Relaxed structures: WPBr

In WPBr, every P atom was replaced by As or Sb. Each began in the structure of WPBr, and the atoms and the lattice relaxed within its symmetry.

WAsBr (P-6m2), held on the lattice of WPBr, relaxed in rev-vdW-DF2 (VASP):
{"group": "P-6m2", "cell": {"a": 3.191, "c": 12.514}, "sites": [["As", "2g", 0, 0, 0.1416], ["Br", "2i", "2/3", "1/3", 0.3492], ["W", "1b", 0, 0, 0.5], ["W", "1e", "2/3", "1/3", 0]]}
